Relaxed structures from a DFT study of H on O's site in HfO2 (P42/nmc)

They can include metastable forms and reference structures, such as a clean host or a free molecule. Learned potentials proposed many of the starting structures, and made any amorphous part.

A periodic cell (HHf20O39, charge +1), relaxed in r2SCAN:
60
Lattice="3.5764 7.1528 -5.2019 3.5764 7.1528 5.2019 7.1528 -3.5764 -5.2019" pbc="T T T"
O 9.799 2.699 -8.086
O 8.025 4.497 -7.542
Hf 6.238 4.502 -6.484
Hf 9.836 4.502 -6.529
O 6.262 2.677 -5.509
O 9.813 2.719 -5.494
O 6.106 6.325 -5.485
O 9.876 6.287 -5.484
O 13.599 9.882 -5.493
O 7.985 4.543 -4.962
O 8.015 8.06 -4.967
O 8.051 0.944 -4.913
O 4.48 4.418 -4.912
O 11.712 8.079 -4.926
Hf 8.065 -0.818 -3.875
Hf 4.485 2.602 -3.948
Hf 8.03 2.758 -3.949
Hf 4.449 6.182 -3.878
Hf 8.04 6.308 -3.894
Hf 11.641 6.269 -3.894
Hf 8.058 9.816 -3.889
Hf 11.601 9.846 -3.888
O 6.253 -0.915 -2.89
O 2.718 2.663 -2.891
O 6.258 2.688 -2.895
O 9.799 2.717 -2.894
O 9.825 6.236 -2.894
O 6.258 6.288 -2.893
O 6.289 9.826 -2.881
O 9.832 9.839 -2.885
O 4.513 0.89 -2.365
O 8.004 4.483 -2.366
O 8.069 0.833 -2.324
O 4.448 4.541 -2.322
O 8.065 8.025 -2.336
O 11.618 8.014 -2.329
O 4.468 8.05 -2.316
O 8.05 11.664 -2.329
Hf 2.746 0.905 -1.369
Hf 9.771 4.458 -1.369
Hf 6.288 0.896 -1.323
Hf 2.653 4.477 -1.277
Hf 6.228 4.458 -1.324
Hf 6.249 8.01 -1.319
Hf 9.849 8.005 -1.285
Hf 6.288 11.613 -1.277
O 2.518 2.633 -0.284
O 6.261 2.678 -0.288
O 6.231 6.22 -0.283
O 10.003 6.19 -0.281
O 6.298 9.8 -0.292
O 8.086 4.45 0.235
O 8.107 7.97 0.244
O 4.388 4.435 0.274
O 4.489 8.045 0.327
H 0.899 0.894 0.461
Hf 4.45 6.238 1.302
Hf 8.045 6.202 1.306
O 6.264 6.287 2.307
O 4.471 8.06 2.983

A periodic cell (HHf20O39, charge -1), relaxed in r2SCAN:
60
Lattice="3.5764 7.1528 -5.2019 3.5764 7.1528 5.2019 7.1528 -3.5764 -5.2019" pbc="T T T"
H 10.506 4.472 -9.535
O 9.856 2.575 -8.089
O 8.103 4.484 -7.537
Hf 6.273 4.462 -6.505
Hf 9.875 4.486 -6.524
O 13.532 9.84 -5.553
O 6.304 2.681 -5.512
O 9.871 2.702 -5.521
O 6.224 6.249 -5.51
O 9.931 6.264 -5.521
O 8.084 0.873 -4.91
O 4.501 4.479 -4.909
O 8.062 4.487 -4.943
O 8.068 8.028 -4.915
O 11.711 8.058 -4.893
Hf 8.086 -1.133 -4.067
Hf 4.469 6.482 -4.062
Hf 8.067 2.632 -3.907
Hf 4.458 2.724 -3.886
Hf 7.986 6.236 -3.898
Hf 11.599 6.265 -3.902
Hf 8.041 9.812 -3.905
Hf 11.659 9.851 -3.902
O 9.876 2.801 -2.95
O 6.333 -0.785 -2.886
O 2.658 2.623 -2.921
O 6.271 2.684 -2.926
O 6.213 6.243 -2.901
O 9.802 6.222 -2.923
O 6.249 9.876 -2.898
O 9.857 9.858 -2.901
O 4.507 8.047 -2.369
O 4.514 0.896 -2.316
O 4.448 4.268 -2.251
O 8.002 4.492 -2.333
O 11.6 8.003 -2.324
O 8.055 8.058 -2.32
O 8.071 11.654 -2.322
O 8.113 1.123 -2.249
Hf 2.704 0.903 -1.304
Hf 6.311 0.898 -1.348
Hf 6.215 4.439 -1.317
Hf 2.66 4.498 -1.317
Hf 9.773 4.461 -1.346
Hf 6.281 8.019 -1.306
Hf 9.846 8.058 -1.293
Hf 6.298 11.583 -1.297
O 2.659 2.682 -0.305
O 6.284 2.674 -0.287
O 6.24 6.241 -0.312
O 9.948 6.254 -0.339
O 6.309 9.808 -0.305
O 4.469 4.458 0.308
O 8.075 4.48 0.262
O 4.51 8.047 0.286
O 8.098 8.022 0.275
Hf 4.516 6.251 1.293
Hf 8.128 6.27 1.33
O 6.309 6.262 2.293
O 4.478 8.057 2.98

A periodic cell (HHf20O39, charge -3), relaxed in r2SCAN:
60
Lattice="3.5764 7.1528 -5.2019 3.5764 7.1528 5.2019 7.1528 -3.5764 -5.2019" pbc="T T T"
O 9.842 2.562 -8.074
O 8.143 4.398 -7.529
Hf 6.322 4.503 -6.58
Hf 9.864 4.323 -6.444
O 10.214 6.233 -5.765
O 13.486 9.928 -5.581
O 9.848 2.542 -5.494
O 6.405 2.793 -5.472
O 6.183 6.178 -5.404
O 8.018 0.816 -4.965
O 8.249 7.844 -5.006
O 8.194 4.537 -4.942
O 4.313 4.481 -4.757
O 11.844 8.05 -4.847
H 6.88 -2.605 -4.313
Hf 8.111 -1.185 -4.13
Hf 11.57 6.169 -4.066
Hf 4.408 6.563 -4.091
Hf 7.947 9.618 -3.978
Hf 8.069 2.623 -3.894
Hf 11.548 9.824 -3.876
Hf 7.826 6.189 -3.774
Hf 4.376 2.761 -3.726
O 6.302 -0.576 -3.068
O 9.818 6.088 -3.103
O 9.873 2.947 -3.033
O 6.267 2.722 -2.909
O 2.512 2.806 -2.879
O 6.043 6.098 -2.766
O 9.698 9.907 -2.83
O 6.278 9.989 -2.799
O 8.005 7.949 -2.368
O 4.421 8.093 -2.397
O 4.401 1.061 -2.299
O 7.988 4.541 -2.283
O 11.431 8.146 -2.345
O 8.148 1.231 -2.242
O 8.039 11.931 -2.123
O 4.41 4.157 -2.041
Hf 6.258 0.867 -1.455
Hf 9.949 4.494 -1.476
Hf 2.501 4.423 -1.41
Hf 6.17 8.016 -1.389
Hf 6.23 4.421 -1.183
Hf 9.755 8.175 -1.211
Hf 6.265 11.578 -1.174
Hf 2.627 0.873 -1.12
O 9.68 6.28 -0.468
O 6.357 2.557 -0.256
O 6.343 6.324 -0.256
O 6.229 9.721 -0.267
O 2.849 2.732 -0.242
O 4.463 7.912 0.184
O 7.914 4.451 0.337
O 8.161 8.167 0.292
O 4.752 4.399 0.519
Hf 8.135 6.301 1.184
Hf 4.586 6.196 1.384
O 6.423 6.2 2.365
O 4.612 7.963 2.769

A periodic cell (HHf20O39, charge -2, atomic moments summing to 0.7 μB), relaxed in r2SCAN:
60
Lattice="3.5764 7.1528 -5.2019 3.5764 7.1528 5.2019 7.1528 -3.5764 -5.2019" pbc="T T T"
O 9.826 2.563 -8.06
O 8.165 4.488 -7.566
Hf 6.356 4.512 -6.57
Hf 9.884 4.343 -6.454
O 10.147 6.229 -5.707
O 13.484 9.9 -5.554
O 9.865 2.562 -5.493
O 6.352 2.779 -5.489
O 6.186 6.209 -5.427
O 8.023 0.836 -4.986
O 8.15 4.512 -4.973
O 8.172 7.891 -4.942
O 11.782 8.056 -4.889
O 4.31 4.478 -4.759
H 6.901 -2.616 -4.319
Hf 8.11 -1.143 -4.09
Hf 4.414 6.524 -4.069
Hf 11.557 6.215 -4.019
Hf 8.012 9.695 -3.966
Hf 8.054 2.608 -3.903
Hf 11.594 9.829 -3.909
Hf 4.388 2.744 -3.757
Hf 7.869 6.177 -3.809
O 9.793 6.078 -3.068
O 6.309 -0.581 -3.045
O 9.846 2.908 -2.999
O 2.532 2.719 -2.86
O 6.263 2.7 -2.919
O 9.775 9.925 -2.854
O 6.092 6.169 -2.808
O 6.308 9.941 -2.834
O 8.017 7.977 -2.357
O 4.461 8.088 -2.369
O 11.452 8.066 -2.373
O 4.438 1.044 -2.28
O 8.149 1.189 -2.262
O 7.955 4.513 -2.324
O 4.406 4.181 -2.081
O 8.063 11.88 -2.146
Hf 6.29 0.868 -1.435
Hf 2.514 4.423 -1.392
Hf 9.816 4.478 -1.43
Hf 6.219 8.015 -1.316
Hf 2.646 0.887 -1.222
Hf 6.204 4.426 -1.213
Hf 9.767 8.153 -1.227
Hf 6.285 11.573 -1.202
O 9.71 6.281 -0.442
O 6.323 2.59 -0.265
O 6.342 6.289 -0.267
O 6.225 9.754 -0.262
O 2.828 2.709 -0.237
O 4.487 7.944 0.247
O 7.995 4.445 0.27
O 8.114 8.132 0.285
O 4.721 4.431 0.486
Hf 8.14 6.276 1.212
Hf 4.549 6.217 1.401
O 6.393 6.254 2.351
O 4.524 7.956 2.889

A periodic cell (HHf20O39, atomic moments summing to 0.7 μB), relaxed in r2SCAN:
60
Lattice="3.5764 7.1528 -5.2019 3.5764 7.1528 5.2019 7.1528 -3.5764 -5.2019" pbc="T T T"
O 9.792 2.664 -8.067
O 8.028 4.492 -7.523
Hf 6.231 4.489 -6.479
Hf 9.822 4.503 -6.527
O 6.258 2.682 -5.507
O 9.815 2.719 -5.493
O 6.142 6.285 -5.496
O 9.859 6.282 -5.487
O 13.549 9.838 -5.51
O 8.033 0.924 -4.925
O 4.478 4.439 -4.924
O 8.003 4.514 -4.934
O 8.006 8.052 -4.93
O 11.685 8.066 -4.927
Hf 8.047 -0.955 -3.937
Hf 4.472 2.658 -3.932
Hf 8.037 2.701 -3.935
Hf 4.44 6.316 -3.938
Hf 8.036 6.28 -3.882
Hf 11.628 6.271 -3.895
Hf 8.047 9.832 -3.897
Hf 11.609 9.841 -3.889
O 6.241 -0.877 -2.867
O 2.694 2.659 -2.901
O 6.257 2.677 -2.901
O 9.814 2.714 -2.9
O 9.826 6.227 -2.895
O 6.261 6.283 -2.874
O 6.29 9.813 -2.872
O 9.831 9.84 -2.897
O 4.491 0.898 -2.331
O 8.07 0.862 -2.331
O 4.452 4.503 -2.331
O 8.01 4.477 -2.333
O 4.464 8.05 -2.35
O 8.075 8.023 -2.315
O 11.611 8.018 -2.336
O 8.047 11.643 -2.336
Hf 2.73 0.914 -1.31
Hf 6.289 0.893 -1.338
Hf 2.662 4.504 -1.3
Hf 6.223 4.471 -1.329
Hf 9.777 4.453 -1.32
Hf 6.272 8.016 -1.334
Hf 9.864 8.025 -1.272
Hf 6.277 11.59 -1.295
O 2.578 2.687 -0.302
O 6.257 2.683 -0.301
O 6.241 6.239 -0.284
O 9.986 6.22 -0.297
O 6.284 9.797 -0.291
O 4.413 4.46 0.275
O 8.084 4.462 0.266
O 4.469 8.049 0.315
O 8.099 7.995 0.271
H 1.04 0.896 0.374
Hf 8.039 6.231 1.324
Hf 4.456 6.253 1.306
O 6.257 6.276 2.309
O 4.47 8.044 2.999

A periodic cell (HHf20O39, charge +3), relaxed in r2SCAN:
60
Lattice="3.5764 7.1528 -5.2019 3.5764 7.1528 5.2019 7.1528 -3.5764 -5.2019" pbc="T T T"
O 9.793 2.693 -7.994
O 8.084 4.498 -7.537
Hf 9.934 4.562 -6.573
Hf 6.243 4.409 -6.536
O 6.224 2.624 -5.531
O 9.674 2.85 -5.47
O 5.585 6.606 -5.51
O 6.626 -1.12 -5.363
O 9.854 6.298 -5.38
O 13.692 9.946 -5.414
O 7.69 4.715 -4.964
O 7.884 7.996 -5.027
O 8.022 1.013 -4.858
O 11.767 8.092 -4.872
O 4.509 4.377 -4.838
Hf 4.538 2.509 -3.993
Hf 7.994 2.912 -3.992
Hf 11.678 6.243 -3.896
Hf 8.02 9.779 -3.944
Hf 8.142 6.351 -3.799
Hf 11.585 9.852 -3.801
Hf 8.11 -0.671 -3.745
Hf 4.434 6.05 -3.7
O 2.739 2.697 -2.856
O 6.278 2.756 -2.876
O 9.741 2.841 -2.906
O 6.289 6.35 -2.897
O 9.758 10.112 -2.914
O 6.26 -0.852 -2.795
O 9.895 6.253 -2.776
O 6.358 9.91 -2.777
O 4.502 8.09 -2.53
O 4.562 0.963 -2.419
O 8.002 4.577 -2.384
O 8.145 8.053 -2.364
O 11.579 8.123 -2.284
O 8.09 0.821 -2.245
O 4.447 4.615 -2.185
O 8.013 11.947 -2.192
Hf 2.793 1.063 -1.462
Hf 9.768 4.415 -1.406
Hf 6.294 7.97 -1.352
Hf 6.279 0.881 -1.304
Hf 6.273 4.429 -1.285
Hf 2.612 4.582 -1.181
Hf 9.905 7.852 -1.167
Hf 6.307 11.581 -1.166
H 8.354 13.594 -0.846
O 6.171 2.647 -0.252
O 6.197 6.208 -0.259
O 2.434 2.628 -0.198
O 6.36 9.74 -0.238
O 8.056 4.418 0.205
O 8.174 7.849 0.21
O 4.479 8.065 0.201
O 4.234 4.472 0.383
Hf 8.049 6.134 1.351
Hf 4.455 6.283 1.366
O 6.321 6.325 2.359
O 4.49 8.059 2.89

A periodic cell (HHf20O39, charge +2, atomic moments summing to 0.7 μB), relaxed in r2SCAN:
60
Lattice="3.5764 7.1528 -5.2019 3.5764 7.1528 5.2019 7.1528 -3.5764 -5.2019" pbc="T T T"
O 9.771 2.698 -8.016
O 8.085 4.517 -7.514
Hf 9.936 4.536 -6.592
Hf 6.234 4.456 -6.513
O 6.219 2.628 -5.544
O 9.676 2.84 -5.475
O 5.572 6.594 -5.531
O 9.849 6.248 -5.355
O 13.718 9.943 -5.429
O 6.631 -1.136 -5.327
O 7.793 7.96 -5.095
O 8 1.019 -4.852
O 7.681 4.731 -4.948
O 11.846 8.068 -4.898
O 4.511 4.369 -4.827
Hf 4.546 2.49 -4.006
Hf 7.981 2.938 -3.998
Hf 8.08 9.701 -3.962
Hf 11.652 6.251 -3.884
Hf 8.193 6.399 -3.8
Hf 11.496 9.799 -3.798
Hf 8.125 -0.66 -3.733
Hf 4.421 6.055 -3.714
O 2.74 2.707 -2.865
O 6.271 2.796 -2.893
O 9.724 2.857 -2.923
O 6.294 6.347 -2.913
O 9.726 10.232 -2.894
O 6.274 -0.864 -2.765
O 6.381 9.92 -2.789
O 9.913 6.221 -2.71
O 4.509 8.086 -2.547
O 4.584 0.97 -2.426
O 8.012 4.589 -2.388
O 8.14 8.06 -2.352
O 11.574 8.129 -2.279
O 8.079 0.816 -2.23
O 4.441 4.643 -2.172
O 8.005 12.038 -2.158
Hf 2.791 1.057 -1.484
Hf 9.766 4.405 -1.396
Hf 6.284 7.962 -1.363
Hf 6.288 4.455 -1.31
Hf 6.274 0.863 -1.231
Hf 2.625 4.567 -1.175
Hf 6.313 11.562 -1.173
Hf 9.911 7.832 -1.146
H 8.333 13.586 -0.86
O 6.178 2.684 -0.277
O 6.188 6.211 -0.268
O 6.403 9.715 -0.251
O 2.396 2.629 -0.219
O 8.056 4.41 0.208
O 8.204 7.822 0.215
O 4.489 8.07 0.195
O 4.213 4.454 0.407
Hf 8.078 6.111 1.366
Hf 4.449 6.266 1.366
O 6.338 6.343 2.344
O 4.487 8.044 2.881

A periodic cell (HHf20O39, charge -5), relaxed in r2SCAN:
60
Lattice="3.5764 7.1528 -5.2019 3.5764 7.1528 5.2019 7.1528 -3.5764 -5.2019" pbc="T T T"
O 9.891 2.62 -8.056
O 8.045 4.325 -7.335
Hf 6.122 4.497 -6.57
Hf 9.817 4.259 -6.459
O 10.123 6.198 -5.721
O 6.546 2.799 -5.524
O 9.903 2.474 -5.426
O 13.195 9.866 -5.447
O 6.557 6.068 -5.34
O 8.04 0.781 -4.958
O 4.446 4.471 -4.935
O 8.303 7.948 -4.883
O 11.737 8.003 -4.837
O 8.525 4.445 -4.68
H 6.87 -2.68 -4.502
Hf 8.035 -1.18 -4.205
Hf 4.457 6.478 -4.174
Hf 11.564 6.112 -4.11
Hf 8.074 2.566 -3.914
Hf 7.925 9.756 -3.907
Hf 11.597 9.829 -3.863
Hf 4.414 2.805 -3.73
Hf 7.96 6.181 -3.73
O 6.23 -0.672 -3.02
O 6.299 2.806 -2.957
O 2.535 2.943 -2.978
O 9.917 6.405 -2.968
O 9.707 9.838 -2.891
O 6.143 9.87 -2.895
O 9.881 2.729 -2.839
O 6.107 6.166 -2.794
O 4.353 8.083 -2.498
O 4.36 1.018 -2.349
O 8.022 1.139 -2.258
O 7.948 8.014 -2.327
O 11.536 8.339 -2.263
O 7.909 11.549 -2.312
O 8.097 4.662 -2.158
O 4.475 4.223 -2.103
Hf 6.08 8.05 -1.48
Hf 6.161 0.843 -1.375
Hf 2.568 4.373 -1.397
Hf 10.146 4.468 -1.31
Hf 9.786 8.117 -1.291
Hf 6.329 4.486 -1.169
Hf 6.131 11.651 -1.231
Hf 2.442 0.786 -1.102
O 6.447 2.608 -0.36
O 9.589 6.288 -0.379
O 2.923 2.689 -0.269
O 6.411 6.427 -0.269
O 6.172 9.753 -0.344
O 4.442 7.873 0.069
O 8.255 8.284 0.302
O 4.799 4.447 0.434
O 7.798 4.533 0.527
Hf 8.06 6.44 1.217
Hf 4.489 6.21 1.369
O 6.279 6.144 2.403
O 4.585 8.082 2.509

A periodic cell (HHf20O39, charge -4, atomic moments summing to 0.7 μB), relaxed in r2SCAN:
60
Lattice="3.5764 7.1528 -5.2019 3.5764 7.1528 5.2019 7.1528 -3.5764 -5.2019" pbc="T T T"
O 9.88 2.595 -8.02
O 8.168 4.418 -7.495
Hf 6.33 4.496 -6.627
Hf 9.888 4.249 -6.439
O 10.192 6.194 -5.793
O 13.257 9.93 -5.476
O 9.9 2.478 -5.423
O 6.396 2.83 -5.449
O 6.316 6.091 -5.351
O 7.996 0.826 -4.973
O 8.252 7.824 -4.994
O 8.321 4.469 -4.88
O 11.779 8.015 -4.837
O 4.238 4.503 -4.748
H 6.891 -2.583 -4.419
Hf 8.14 -1.129 -4.129
Hf 11.572 6.112 -4.099
Hf 4.427 6.546 -4.137
Hf 8.012 9.618 -4.006
Hf 11.626 9.823 -3.904
Hf 8.078 2.627 -3.843
Hf 7.869 6.145 -3.766
Hf 4.385 2.789 -3.713
O 6.301 -0.553 -3.116
O 9.849 6.117 -3.08
O 6.261 2.687 -2.903
O 2.511 2.894 -2.923
O 9.888 2.884 -2.92
O 6.31 9.964 -2.852
O 6.073 6.123 -2.768
O 9.699 9.927 -2.822
O 4.425 8.116 -2.45
O 8.012 7.956 -2.396
O 4.362 1.005 -2.348
O 8.004 4.501 -2.272
O 11.447 8.253 -2.317
O 8.117 1.183 -2.241
O 8.02 11.916 -2.096
O 4.44 4.162 -2.023
Hf 6.209 0.835 -1.461
Hf 2.511 4.393 -1.406
Hf 10.076 4.516 -1.407
Hf 6.175 8.027 -1.431
Hf 6.27 4.44 -1.155
Hf 9.763 8.197 -1.209
Hf 6.228 11.612 -1.167
Hf 2.522 0.834 -1.086
O 9.541 6.301 -0.491
O 6.334 2.544 -0.269
O 6.367 6.363 -0.272
O 6.17 9.731 -0.32
O 2.908 2.724 -0.245
O 4.453 7.872 0.122
O 8.136 8.235 0.266
O 7.807 4.486 0.417
O 4.796 4.403 0.537
Hf 8.095 6.377 1.19
Hf 4.547 6.188 1.389
O 6.373 6.168 2.365
O 4.639 8.037 2.619

A periodic cell (HHf20O39, charge +3), relaxed in r2SCAN:
60
Lattice="3.5764 7.1528 -5.2019 3.5764 7.1528 5.2019 7.1528 -3.5764 -5.2019" pbc="T T T"
O 9.782 2.612 -7.972
O 8.044 4.518 -7.543
Hf 9.861 4.608 -6.501
Hf 6.267 4.508 -6.431
H 8.306 -1.071 -5.973
O 6.258 2.68 -5.454
O 6.611 -1.052 -5.445
O 9.792 2.818 -5.433
O 5.981 6.379 -5.437
O 9.823 6.386 -5.429
O 13.708 10.002 -5.379
O 7.939 4.621 -4.963
O 7.9 8.183 -5.021
O 8.077 1.012 -4.862
O 4.45 4.375 -4.895
O 11.82 8.125 -4.862
Hf 4.488 2.518 -3.983
Hf 8.004 2.839 -3.927
Hf 11.666 6.298 -3.863
Hf 8.047 6.41 -3.913
Hf 11.647 9.902 -3.88
Hf 4.46 6.06 -3.779
Hf 8.15 9.853 -3.757
Hf 8.045 -0.654 -3.684
O 2.757 2.585 -2.886
O 9.794 6.245 -2.861
O 6.303 9.871 -2.87
O 6.236 -0.895 -2.813
O 6.235 2.683 -2.837
O 9.782 2.676 -2.829
O 6.287 6.291 -2.846
O 9.929 9.799 -2.789
O 4.451 8.059 -2.519
O 4.544 0.847 -2.424
O 7.99 4.461 -2.393
O 8.074 8.074 -2.362
O 4.458 4.572 -2.286
O 11.641 7.872 -2.256
O 8.1 11.639 -2.314
O 8.055 0.84 -2.223
Hf 2.766 0.806 -1.486
Hf 9.756 4.448 -1.422
Hf 6.223 7.997 -1.358
Hf 6.241 0.985 -1.289
Hf 6.265 4.466 -1.32
Hf 9.868 7.992 -1.258
Hf 2.652 4.623 -1.244
Hf 6.339 11.641 -1.215
O 2.04 2.427 -0.33
O 6.105 6.21 -0.258
O 6.335 9.765 -0.299
O 6.26 2.726 -0.184
O 8.082 4.489 0.195
O 8.157 7.875 0.193
O 4.436 8.099 0.214
O 4.164 4.371 0.303
Hf 4.397 6.275 1.277
Hf 8.041 6.183 1.352
O 6.254 6.298 2.322
O 4.447 8.036 2.881

A periodic cell (HHf20O39, atomic moments summing to 0.7 μB), relaxed in r2SCAN:
60
Lattice="3.5764 7.1528 -5.2019 3.5764 7.1528 5.2019 7.1528 -3.5764 -5.2019" pbc="T T T"
O 9.695 2.692 -8.057
O 7.834 4.34 -7.667
Hf 9.626 4.461 -6.623
Hf 6.208 4.725 -6.387
O 6.045 2.737 -5.76
O 13.517 9.893 -5.461
O 9.933 2.767 -5.424
O 10.063 6.114 -5.399
O 5.976 6.524 -5.357
O 8.079 1.086 -4.968
O 7.946 4.514 -5.02
O 11.782 7.982 -4.96
O 8.135 8.091 -5.049
O 4.453 4.538 -4.935
Hf 4.537 2.623 -4.102
Hf 8.004 -0.666 -3.968
Hf 11.568 9.842 -4.043
Hf 8.037 6.314 -3.931
Hf 8.181 2.8 -3.848
Hf 11.673 6.238 -3.775
Hf 4.416 6.266 -3.767
Hf 7.898 9.781 -3.82
O 6.289 3.038 -3.161
O 9.796 9.48 -3.175
O 2.841 2.728 -2.852
O 6.306 6.197 -2.87
O 9.788 6.336 -2.894
O 6.277 -1.015 -2.846
O 9.956 2.715 -2.83
O 6.131 9.87 -2.824
O 4.682 1.034 -2.504
O 8.006 0.971 -2.406
O 8.156 4.5 -2.391
O 7.918 8.041 -2.402
O 8.105 11.564 -2.392
O 4.432 4.692 -2.294
O 11.651 7.921 -2.31
O 4.419 7.815 -2.127
Hf 6.286 4.427 -1.459
Hf 9.779 8.087 -1.451
Hf 2.9 0.955 -1.427
Hf 2.667 4.485 -1.301
Hf 9.851 4.532 -1.256
Hf 6.287 11.629 -1.261
Hf 6.301 0.71 -1.234
Hf 6.19 7.961 -1.192
O 6.547 2.641 -0.552
O 10.013 6.328 -0.266
O 6.42 9.819 -0.316
O 2.536 2.628 -0.198
O 6.254 6.117 -0.229
O 4.446 4.318 0.22
O 8.177 4.525 0.222
O 8.07 7.926 0.18
O 4.833 8.008 0.552
H 0.631 0.992 0.665
Hf 4.513 6.117 1.214
Hf 8.024 6.229 1.336
O 6.239 6.38 2.399
O 4.528 8.323 3.162

A periodic cell (HHf20O39, atomic moments summing to 0.7 μB), relaxed in r2SCAN:
60
Lattice="3.5764 7.1528 -5.2019 3.5764 7.1528 5.2019 7.1528 -3.5764 -5.2019" pbc="T T T"
O 9.77 2.806 -8.013
O 8.1 4.851 -7.223
Hf 10.013 4.532 -6.604
Hf 6.295 4.516 -6.353
O 6.213 2.621 -5.494
O 9.825 2.843 -5.427
O 9.782 6.255 -5.408
O 6.063 6.472 -5.428
O 13.604 9.752 -5.449
O 11.862 7.876 -5.057
O 7.914 8.238 -5.111
O 8.066 1.047 -4.963
O 4.62 4.44 -4.886
O 7.745 4.577 -4.674
Hf 4.465 2.548 -4.096
Hf 8.123 -0.766 -4.009
Hf 8.034 6.497 -4.005
Hf 11.662 9.628 -3.99
Hf 4.474 6.201 -3.892
Hf 7.999 2.789 -3.786
Hf 11.45 6.224 -3.811
Hf 8.289 9.867 -3.814
O 6.352 10.108 -3.142
O 6.408 -0.925 -2.853
O 9.854 2.618 -2.881
O 6.141 2.722 -2.854
O 9.659 6.101 -2.784
O 6.355 6.172 -2.802
O 10.048 10.041 -2.774
O 4.589 0.83 -2.422
O 8.023 0.937 -2.378
O 4.326 4.599 -2.361
O 11.655 7.941 -2.412
O 4.651 8.023 -2.419
O 8.064 8.148 -2.443
O 8.175 11.701 -2.36
O 8.008 4.143 -2.061
Hf 2.753 0.96 -1.511
Hf 6.111 4.419 -1.393
Hf 6.313 11.564 -1.438
Hf 6.292 0.899 -1.282
Hf 9.86 8.005 -1.325
Hf 9.78 4.419 -1.208
Hf 2.611 4.618 -1.201
Hf 6.343 7.861 -1.25
O 6.637 9.751 -0.582
O 2.288 2.678 -0.533
O 10.062 6.25 -0.288
O 6.382 2.704 -0.216
O 6.266 6.096 -0.214
O 4.369 4.414 0.205
O 8.126 7.848 0.168
O 4.582 8.087 0.209
H 0.675 0.896 0.451
O 8.349 4.404 0.513
Hf 4.476 6.248 1.319
Hf 8.114 6.162 1.442
O 6.261 9.596 2.058
O 6.264 6.391 2.306
O 4.396 8.035 2.907

A periodic cell (HHf20O39, charge -2, atomic moments summing to 0.7 μB), relaxed in r2SCAN:
60
Lattice="3.5764 7.1528 -5.2019 3.5764 7.1528 5.2019 7.1528 -3.5764 -5.2019" pbc="T T T"
O 9.904 2.59 -8.099
O 8.119 4.434 -7.495
Hf 6.297 4.478 -6.473
Hf 9.914 4.503 -6.542
O 6.288 2.667 -5.501
O 9.838 2.73 -5.524
O 6.237 6.285 -5.519
O 9.921 6.251 -5.485
O 13.54 9.865 -5.549
O 8.1 0.851 -4.948
O 4.535 4.497 -4.892
O 8.024 4.484 -4.893
O 8.156 8.01 -4.863
O 11.656 8.101 -4.895
H 6.933 -2.661 -4.379
Hf 8.104 -1.158 -4.118
Hf 4.524 6.496 -4.056
Hf 8.1 2.607 -3.901
Hf 8.054 6.229 -3.854
Hf 11.64 6.304 -3.947
Hf 8.043 9.843 -3.915
Hf 11.677 9.872 -3.87
Hf 4.479 2.769 -3.845
O 9.9 2.61 -2.962
O 2.641 2.64 -2.886
O 6.3 2.724 -2.929
O 6.258 6.172 -2.909
O 9.888 6.27 -2.871
O 9.874 9.814 -2.897
O 6.265 9.888 -2.879
O 6.323 -0.829 -2.846
O 4.533 8.021 -2.378
O 4.505 0.914 -2.285
O 8.119 4.495 -2.289
O 8.059 8.04 -2.283
O 11.654 8.059 -2.322
O 8.111 11.593 -2.296
O 8.065 1.108 -2.248
O 4.483 4.264 -2.222
Hf 6.289 11.648 -1.365
Hf 2.629 0.939 -1.287
Hf 6.278 0.907 -1.297
Hf 2.716 4.508 -1.287
Hf 6.304 4.475 -1.323
Hf 6.297 8.094 -1.269
Hf 9.893 8.086 -1.326
Hf 9.91 4.544 -1.239
O 2.824 2.693 -0.265
O 6.255 2.705 -0.298
O 6.222 6.275 -0.329
O 9.71 6.35 -0.264
O 6.231 9.894 -0.294
O 4.465 4.501 0.324
O 8.022 4.49 0.311
O 4.514 8.069 0.25
O 7.945 8.105 0.333
Hf 4.557 6.286 1.293
Hf 8.142 6.324 1.328
O 6.33 6.204 2.297
O 4.479 7.919 2.84

A periodic cell (HHf20O39, charge -2, atomic moments summing to 0.7 μB), relaxed in r2SCAN:
60
Lattice="3.5764 7.1528 -5.2019 3.5764 7.1528 5.2019 7.1528 -3.5764 -5.2019" pbc="T T T"
O 9.902 2.58 -8.154
O 8.08 4.293 -7.441
Hf 9.89 4.486 -6.563
Hf 6.24 4.474 -6.463
H 8.019 -1.449 -6.03
O 9.931 2.7 -5.557
O 13.572 9.871 -5.576
O 6.273 2.628 -5.466
O 9.943 6.234 -5.488
O 6.191 6.292 -5.533
O 8.092 0.843 -4.997
O 4.565 4.479 -4.859
O 8.037 4.457 -4.868
O 11.666 8.123 -4.941
O 8.185 7.971 -4.8
Hf 8.05 -1.136 -4.094
Hf 11.639 6.35 -3.994
Hf 4.505 6.448 -4.043
Hf 8.023 2.594 -3.883
Hf 8.029 9.834 -3.865
Hf 11.644 9.88 -3.863
Hf 4.434 2.768 -3.84
Hf 8.063 6.204 -3.816
O 9.856 2.357 -3.049
O 6.267 -0.99 -2.878
O 2.6 2.571 -2.854
O 6.233 2.597 -2.895
O 6.262 6.074 -2.926
O 9.868 9.71 -2.887
O 6.212 9.757 -2.869
O 9.912 6.206 -2.844
O 4.509 7.952 -2.406
O 11.682 8.029 -2.37
O 7.981 0.934 -2.306
O 8.131 4.353 -2.263
O 4.415 0.755 -2.222
O 4.468 4.232 -2.21
O 8.053 7.963 -2.22
O 8.055 11.372 -2.228
Hf 6.208 11.678 -1.388
Hf 6.209 0.899 -1.277
Hf 2.706 4.477 -1.277
Hf 6.289 4.466 -1.287
Hf 9.933 8.076 -1.342
Hf 2.545 0.979 -1.248
Hf 9.934 4.619 -1.179
Hf 6.279 8.13 -1.249
O 6.275 2.672 -0.289
O 6.238 6.271 -0.34
O 6.2 9.929 -0.276
O 2.93 2.709 -0.217
O 9.564 6.413 -0.216
O 8.031 4.475 0.33
O 4.536 8.079 0.264
O 4.574 4.464 0.35
O 7.792 8.128 0.412
Hf 4.509 6.278 1.254
Hf 8.044 6.331 1.326
O 6.266 5.976 2.268
O 4.436 7.678 2.88
